Relaxed structures: InAl3P3Sb

In InAl3P3Sb, one Al atom in 12 (next to 4 P) was replaced by Mg, Si or Zn. All runs used one cell of 32 atoms, in which the atoms and the lattice relaxed.

InAl3P3Sb (R3m), relaxed in optPBE-vdW (VASP):
{"group": "R3m", "cell": {"a": 4.106, "c": 40.388}, "sites": [["Al", "3a", 0, 0, 0.2504], ["Al", "3a", 0, 0, 0.7535], ["Al", "3a", 0, 0, 0.9937], ["In", "3a", 0, 0, 0.5017], ["P", "3a", 0, 0, 0.1916], ["P", "3a", 0, 0, 0.4374], ["P", "3a", 0, 0, 0.9346], ["Sb", "3a", 0, 0, 0.687]]}

InAl3P3Sb (R3m), relaxed in rVV10 (our DFT code):
{"group": "R3m", "cell": {"a": 4.107, "c": 40.38}, "sites": [["Al", "3a", 0, 0, 0.0062], ["Al", "3a", 0, 0, 0.2465], ["Al", "3a", 0, 0, 0.7496], ["In", "3a", 0, 0, 0.4983], ["P", "3a", 0, 0, 0.0654], ["P", "3a", 0, 0, 0.5626], ["P", "3a", 0, 0, 0.8084], ["Sb", "3a", 0, 0, 0.313]]}

InAl3P3Sb (R3m), relaxed in r2SCAN+D3(BJ)-ATM (our DFT code):
{"group": "R3m", "cell": {"a": 4.052, "c": 39.854}, "sites": [["Al", "3a", 0, 0, 0.2504], ["Al", "3a", 0, 0, 0.7535], ["Al", "3a", 0, 0, 0.9938], ["In", "3a", 0, 0, 0.5017], ["P", "3a", 0, 0, 0.1914], ["P", "3a", 0, 0, 0.4375], ["P", "3a", 0, 0, 0.9345], ["Sb", "3a", 0, 0, 0.6872]]}

Mg substituting for Al (next to 4 P) in InAl3P3Sb (R3m), 1 in 12, spin-polarized, relaxed in r2SCAN (our DFT code):
{"group": "R3m", "cell": {"a": 8.119, "c": 40.432}, "sites": [["Al", "3a", 0, 0, 0.508], ["Al", "3a", 0, 0, 0.7453], ["Al", "9b", 0, 0.5, 0.7458], ["Al", "9b", 0.0051, 0.5026, 0.508], ["Al", "9b", 0.1692, 0.3385, 0.583], ["In", "3a", 0, 0, 0.9975], ["In", "9b", 0.0018, 0.5009, 0.9984], ["Mg", "3a", 0, 0, 0.2492], ["P", "3a", 0, 0, 0.0619], ["P", "3a", 0, 0, 0.3107], ["P", "3a", 0, 0, 0.5661], ["P", "9b", 0.0014, 0.5007, 0.3085], ["P", "9b", 0.0123, 0.5061, 0.5651], ["P", "9b", 0.1671, 0.3342, 0.3957], ["Sb", "3a", 0, 0, 0.8108], ["Sb", "9b", 0.001, 0.5005, 0.8125]]}

Mg substituting for Al (next to 4 P) in InAl3P3Sb (R3m), 1 in 12, spin-polarized, relaxed in PBEsol (VASP):
{"group": "R3m", "cell": {"a": 8.096, "c": 40.338}, "sites": [["Al", "3a", 0, 0, 0.5082], ["Al", "3a", 0, 0, 0.7448], ["Al", "9b", 0.0002, 0.5001, 0.7455], ["Al", "9b", 0.0059, 0.5029, 0.5082], ["Al", "9b", 0.169, 0.3381, 0.5831], ["In", "3a", 0, 0, 0.9974], ["In", "9b", 0.0022, 0.5011, 0.9984], ["Mg", "3a", 0, 0, 0.249], ["P", "3a", 0, 0, 0.0616], ["P", "3a", 0, 0, 0.3105], ["P", "3a", 0, 0, 0.5665], ["P", "9b", 0.0017, 0.5008, 0.3087], ["P", "9b", 0.0122, 0.5061, 0.5655], ["P", "9b", 0.167, 0.334, 0.3955], ["Sb", "3a", 0, 0, 0.8104], ["Sb", "9b", 0.0013, 0.5007, 0.8123]]}

Mg substituting for Al (next to 4 P) in InAl3P3Sb (R3m), 1 in 12, spin-polarized, relaxed in optPBE-vdW (VASP):
{"group": "R3m", "cell": {"a": 8.193, "c": 40.838}, "sites": [["Al", "3a", 0, 0, 0.2547], ["Al", "3a", 0, 0, 0.4918], ["Al", "9b", 0.0054, 0.5027, 0.7505], ["Al", "9b", 0.1667, 0.3334, 0.5875], ["Al", "9b", 0.1693, 0.3386, 0.8252], ["In", "3a", 0, 0, 0.0026], ["In", "9b", 0.1678, 0.3356, 0.335], ["Mg", "3a", 0, 0, 0.751], ["P", "3a", 0, 0, 0.4339], ["P", "3a", 0, 0, 0.6898], ["P", "3a", 0, 0, 0.9381], ["P", "9b", 0.0009, 0.5004, 0.9375], ["P", "9b", 0.1674, 0.3349, 0.0251], ["P", "9b", 0.1723, 0.3447, 0.7681], ["Sb", "3a", 0, 0, 0.1891], ["Sb", "9b", 0.1672, 0.3345, 0.5207]]}

Mg substituting for Al (next to 4 P) in InAl3P3Sb (R3m), 1 in 12, spin-polarized, relaxed in rVV10 (our DFT code):
{"group": "R3m", "cell": {"a": 8.194, "c": 40.831}, "sites": [["Al", "3a", 0, 0, 0.7547], ["Al", "3a", 0, 0, 0.9918], ["Al", "9b", 0.0054, 0.5027, 0.2505], ["Al", "9b", 0.1667, 0.3334, 0.0876], ["Al", "9b", 0.1693, 0.3385, 0.3252], ["In", "3a", 0, 0, 0.5026], ["In", "9b", 0.1677, 0.3354, 0.835], ["Mg", "3a", 0, 0, 0.251], ["P", "3a", 0, 0, 0.1899], ["P", "3a", 0, 0, 0.438], ["P", "3a", 0, 0, 0.9338], ["P", "9b", 0.0009, 0.5005, 0.4375], ["P", "9b", 0.1674, 0.3348, 0.5251], ["P", "9b", 0.1723, 0.3445, 0.2681], ["Sb", "3a", 0, 0, 0.6891], ["Sb", "9b", 0.1672, 0.3344, 0.0207]]}

Mg substituting for Al (next to 4 P) in InAl3P3Sb (R3m), 1 in 12, spin-polarized, relaxed in r2SCAN+D3(BJ)-ATM (our DFT code):
{"group": "R3m", "cell": {"a": 8.088, "c": 40.29}, "sites": [["Al", "3a", 0, 0, 0.5081], ["Al", "3a", 0, 0, 0.7452], ["Al", "9b", 0, 0.5, 0.7457], ["Al", "9b", 0.0051, 0.5026, 0.508], ["Al", "9b", 0.1691, 0.3382, 0.583], ["In", "3a", 0, 0, 0.9975], ["In", "9b", 0.0018, 0.5009, 0.9984], ["Mg", "3a", 0, 0, 0.2491], ["P", "3a", 0, 0, 0.0619], ["P", "3a", 0, 0, 0.3106], ["P", "3a", 0, 0, 0.5662], ["P", "9b", 0.0014, 0.5007, 0.3085], ["P", "9b", 0.0122, 0.5061, 0.5652], ["P", "9b", 0.1671, 0.3341, 0.3957], ["Sb", "3a", 0, 0, 0.8107], ["Sb", "9b", 0.001, 0.5005, 0.8124]]}

Si substituting for Al (next to 4 P) in InAl3P3Sb (R3m), 1 in 12, relaxed in r2SCAN (our DFT code):
{"group": "R3m", "cell": {"a": 8.143, "c": 39.754}, "sites": [["Al", "3a", 0, 0, 0.2534], ["Al", "3a", 0, 0, 0.4936], ["Al", "9b", 0.0001, 0.5001, 0.2536], ["Al", "9b", 0.0021, 0.5011, 0.4935], ["Al", "9b", 0.1669, 0.3337, 0.0838], ["In", "3a", 0, 0, 0.0015], ["In", "9b", 0.0003, 0.5001, 0.0024], ["P", "3a", 0, 0, 0.4342], ["P", "3a", 0, 0, 0.6938], ["P", "3a", 0, 0, 0.9372], ["P", "9b", 0.0011, 0.5005, 0.6914], ["P", "9b", 0.0045, 0.5022, 0.4337], ["P", "9b", 0.1671, 0.3342, 0.2711], ["Sb", "3a", 0, 0, 0.186], ["Sb", "9b", 0.0004, 0.5002, 0.1869], ["Si", "3a", 0, 0, 0.7511]]}

Si substituting for Al (next to 4 P) in InAl3P3Sb (R3m), 1 in 12, relaxed in PBEsol (VASP):
{"group": "R3m", "cell": {"a": 8.12, "c": 39.649}, "sites": [["Al", "3a", 0, 0, 0.0065], ["Al", "3a", 0, 0, 0.2466], ["Al", "9b", 0.0007, 0.5004, 0.7494], ["Al", "9b", 0.1668, 0.3336, 0.5793], ["Al", "9b", 0.1684, 0.3369, 0.3401], ["In", "3a", 0, 0, 0.4984], ["In", "9b", 0.1673, 0.3345, 0.831], ["P", "3a", 0, 0, 0.066], ["P", "3a", 0, 0, 0.5626], ["P", "3a", 0, 0, 0.8068], ["P", "9b", 0.0004, 0.5002, 0.5621], ["P", "9b", 0.1673, 0.3346, 0.1419], ["P", "9b", 0.1701, 0.3402, 0.3999], ["Sb", "3a", 0, 0, 0.3143], ["Sb", "9b", 0.167, 0.334, 0.646], ["Si", "3a", 0, 0, 0.7494]]}

Si substituting for Al (next to 4 P) in InAl3P3Sb (R3m), 1 in 12, relaxed in optPBE-vdW (VASP):
{"group": "R3m", "cell": {"a": 8.229, "c": 40.191}, "sites": [["Al", "3a", 0, 0, 0.2534], ["Al", "3a", 0, 0, 0.4935], ["Al", "9b", 0.0003, 0.5002, 0.2535], ["Al", "9b", 0.0017, 0.5009, 0.4934], ["Al", "9b", 0.1667, 0.3333, 0.0838], ["In", "3a", 0, 0, 0.0014], ["In", "9b", 0.0002, 0.5001, 0.0024], ["P", "3a", 0, 0, 0.4342], ["P", "3a", 0, 0, 0.6939], ["P", "3a", 0, 0, 0.9371], ["P", "9b", 0.0011, 0.5006, 0.6916], ["P", "9b", 0.0019, 0.5009, 0.4339], ["P", "9b", 0.1671, 0.3342, 0.2709], ["Sb", "3a", 0, 0, 0.1861], ["Sb", "9b", 0.0004, 0.5002, 0.1868], ["Si", "3a", 0, 0, 0.7514]]}

Si substituting for Al (next to 4 P) in InAl3P3Sb (R3m), 1 in 12, relaxed in rVV10 (our DFT code):
{"group": "R3m", "cell": {"a": 8.228, "c": 40.21}, "sites": [["Al", "3a", 0, 0, 0.2532], ["Al", "3a", 0, 0, 0.4937], ["Al", "9b", 0.0001, 0.5, 0.2537], ["Al", "9b", 0.0025, 0.5012, 0.4935], ["Al", "9b", 0.1673, 0.3345, 0.0837], ["In", "3a", 0, 0, 0.0015], ["In", "9b", 0.0005, 0.5003, 0.0022], ["P", "3a", 0, 0, 0.4344], ["P", "3a", 0, 0, 0.6937], ["P", "3a", 0, 0, 0.9371], ["P", "9b", 0.0009, 0.5005, 0.6916], ["P", "9b", 0.0036, 0.5018, 0.4339], ["P", "9b", 0.167, 0.334, 0.2709], ["Sb", "3a", 0, 0, 0.1858], ["Sb", "9b", 0.0005, 0.5003, 0.1869], ["Si", "3a", 0, 0, 0.751]]}

Si substituting for Al (next to 4 P) in InAl3P3Sb (R3m), 1 in 12, relaxed in r2SCAN+D3(BJ)-ATM (our DFT code):
{"group": "R3m", "cell": {"a": 8.112, "c": 39.607}, "sites": [["Al", "3a", 0, 0, 0.2534], ["Al", "3a", 0, 0, 0.4936], ["Al", "9b", 0.0001, 0.5001, 0.2536], ["Al", "9b", 0.0022, 0.5011, 0.4934], ["Al", "9b", 0.1669, 0.3337, 0.0838], ["In", "3a", 0, 0, 0.0014], ["In", "9b", 0.0002, 0.5001, 0.0024], ["P", "3a", 0, 0, 0.4341], ["P", "3a", 0, 0, 0.6938], ["P", "3a", 0, 0, 0.9372], ["P", "9b", 0.0011, 0.5006, 0.6914], ["P", "9b", 0.0047, 0.5024, 0.4336], ["P", "9b", 0.1671, 0.3342, 0.2711], ["Sb", "3a", 0, 0, 0.186], ["Sb", "9b", 0.0004, 0.5002, 0.187], ["Si", "3a", 0, 0, 0.7511]]}

Zn substituting for Al (next to 4 P) in InAl3P3Sb (R3m), 1 in 12, spin-polarized, relaxed in r2SCAN (our DFT code):
{"group": "R3m", "cell": {"a": 8.082, "c": 40.322}, "sites": [["Al", "3a", 0, 0, 0.008], ["Al", "3a", 0, 0, 0.2454], ["Al", "9b", 0.0024, 0.5012, 0.0085], ["Al", "9b", 0.1667, 0.3334, 0.579], ["Al", "9b", 0.1691, 0.3381, 0.083], ["In", "3a", 0, 0, 0.4976], ["In", "9b", 0.0039, 0.5019, 0.4978], ["P", "3a", 0, 0, 0.0661], ["P", "3a", 0, 0, 0.5619], ["P", "3a", 0, 0, 0.8081], ["P", "9b", 0.0007, 0.5003, 0.066], ["P", "9b", 0.0012, 0.5006, 0.8084], ["P", "9b", 0.1668, 0.3335, 0.8954], ["Sb", "3a", 0, 0, 0.3115], ["Sb", "9b", 0.0011, 0.5005, 0.3124], ["Zn", "3a", 0, 0, 0.7496]]}

Zn substituting for Al (next to 4 P) in InAl3P3Sb (R3m), 1 in 12, spin-polarized, relaxed in PBEsol (VASP):
{"group": "R3m", "cell": {"a": 8.056, "c": 40.229}, "sites": [["Al", "3a", 0, 0, 0.755], ["Al", "3a", 0, 0, 0.9918], ["Al", "9b", 0.0048, 0.5024, 0.2503], ["Al", "9b", 0.1667, 0.3334, 0.0879], ["Al", "9b", 0.1681, 0.3362, 0.3245], ["In", "3a", 0, 0, 0.5025], ["In", "9b", 0.1688, 0.3376, 0.8355], ["P", "3a", 0, 0, 0.1921], ["P", "3a", 0, 0, 0.4384], ["P", "3a", 0, 0, 0.9335], ["P", "9b", 0.0001, 0.5, 0.4382], ["P", "9b", 0.001, 0.5005, 0.9335], ["P", "9b", 0.1674, 0.3348, 0.5248], ["Sb", "3a", 0, 0, 0.6887], ["Sb", "9b", 0.1674, 0.3348, 0.0212], ["Zn", "3a", 0, 0, 0.2505]]}

Zn substituting for Al (next to 4 P) in InAl3P3Sb (R3m), 1 in 12, spin-polarized, relaxed in optPBE-vdW (VASP):
{"group": "R3m", "cell": {"a": 8.161, "c": 40.742}, "sites": [["Al", "3a", 0, 0, 0.5082], ["Al", "3a", 0, 0, 0.7454], ["Al", "9b", 0.0029, 0.5014, 0.5086], ["Al", "9b", 0.1667, 0.3334, 0.0791], ["Al", "9b", 0.1691, 0.3381, 0.5829], ["In", "3a", 0, 0, 0.9975], ["In", "9b", 0.0039, 0.5019, 0.9979], ["P", "3a", 0, 0, 0.0619], ["P", "3a", 0, 0, 0.3081], ["P", "3a", 0, 0, 0.5661], ["P", "9b", 0.0014, 0.5007, 0.3082], ["P", "9b", 0.002, 0.501, 0.566], ["P", "9b", 0.1668, 0.3336, 0.3955], ["Sb", "3a", 0, 0, 0.8115], ["Sb", "9b", 0.0012, 0.5006, 0.8125], ["Zn", "3a", 0, 0, 0.2493]]}

Zn substituting for Al (next to 4 P) in InAl3P3Sb (R3m), 1 in 12, spin-polarized, relaxed in rVV10 (our DFT code):
{"group": "R3m", "cell": {"a": 8.161, "c": 40.736}, "sites": [["Al", "3a", 0, 0, 0.7546], ["Al", "3a", 0, 0, 0.9918], ["Al", "9b", 0.0001, 0.5001, 0.7543], ["Al", "9b", 0.0048, 0.5024, 0.2504], ["Al", "9b", 0.168, 0.336, 0.3247], ["In", "3a", 0, 0, 0.5025], ["In", "9b", 0.1686, 0.3372, 0.8355], ["P", "3a", 0, 0, 0.1921], ["P", "3a", 0, 0, 0.438], ["P", "3a", 0, 0, 0.9339], ["P", "9b", 0.0003, 0.5001, 0.4378], ["P", "9b", 0.1673, 0.3346, 0.5252], ["P", "9b", 0.1674, 0.3347, 0.2673], ["Sb", "3a", 0, 0, 0.6884], ["Sb", "9b", 0.1672, 0.3345, 0.0208], ["Zn", "3a", 0, 0, 0.2507]]}

Zn substituting for Al (next to 4 P) in InAl3P3Sb (R3m), 1 in 12, spin-polarized, relaxed in r2SCAN+D3(BJ)-ATM (our DFT code):
{"group": "R3m", "cell": {"a": 8.051, "c": 40.183}, "sites": [["Al", "3a", 0, 0, 0.2547], ["Al", "3a", 0, 0, 0.492], ["Al", "9b", 0.0001, 0.5, 0.2543], ["Al", "9b", 0.0047, 0.5023, 0.7504], ["Al", "9b", 0.1679, 0.3358, 0.8248], ["In", "3a", 0, 0, 0.0024], ["In", "9b", 0.1686, 0.3373, 0.3354], ["P", "3a", 0, 0, 0.4338], ["P", "3a", 0, 0, 0.6919], ["P", "3a", 0, 0, 0.9381], ["P", "9b", 0.0002, 0.5001, 0.9379], ["P", "9b", 0.1669, 0.3338, 0.7672], ["P", "9b", 0.1673, 0.3346, 0.0249], ["Sb", "3a", 0, 0, 0.1885], ["Sb", "9b", 0.1672, 0.3345, 0.521], ["Zn", "3a", 0, 0, 0.7505]]}
